Relaxed structures: W2SeTe3

The Se and Te atoms of W2SeTe3 were arranged in different patterns on the sites that they share. All patterns used one cell of 12 atoms with 8 of these sites, and the atoms and the lattice relaxed.

W2SeTe3 (P3m1), P3m1 order with 7% unlike pairs, relaxed in rev-vdW-DF2 (VASP):
{"group": "P3m1", "cell": {"a": 3.476, "c": 13.857}, "sites": [["Se", "1b", "1/3", "2/3", 0.6234], ["Te", "1b", "1/3", "2/3", 0.8738], ["Te", "1c", "2/3", "1/3", 0.1211], ["Te", "1c", "2/3", "1/3", 0.3877], ["W", "1b", "1/3", "2/3", 0.2543], ["W", "1c", "2/3", "1/3", 0.7397]]}

W2SeTe3 (P-3m1), relaxed in rev-vdW-DF2 (VASP):
{"group": "P-3m1", "cell": {"a": 3.476, "c": 27.734}, "sites": [["Se", "2d", "1/3", "2/3", 0.1873], ["Te", "2d", "1/3", "2/3", 0.0622], ["Te", "2d", "1/3", "2/3", 0.5616], ["Te", "2d", "1/3", "2/3", 0.6948], ["W", "2d", "1/3", "2/3", 0.3717], ["W", "2d", "1/3", "2/3", 0.8709]]}

W2SeTe3 (P-6m2), P3m1 order with 0% unlike pairs, relaxed in rev-vdW-DF2 (VASP):
{"group": "P-6m2", "cell": {"a": 3.474, "c": 27.746}, "sites": [["Se", "2g", 0, 0, 0.0587], ["Te", "2g", 0, 0, 0.4334], ["Te", "2h", "1/3", "2/3", 0.1769], ["Te", "2h", "1/3", "2/3", 0.3101], ["W", "1c", "1/3", "2/3", 0], ["W", "1d", "1/3", "2/3", 0.5], ["W", "2g", 0, 0, 0.2435]]}
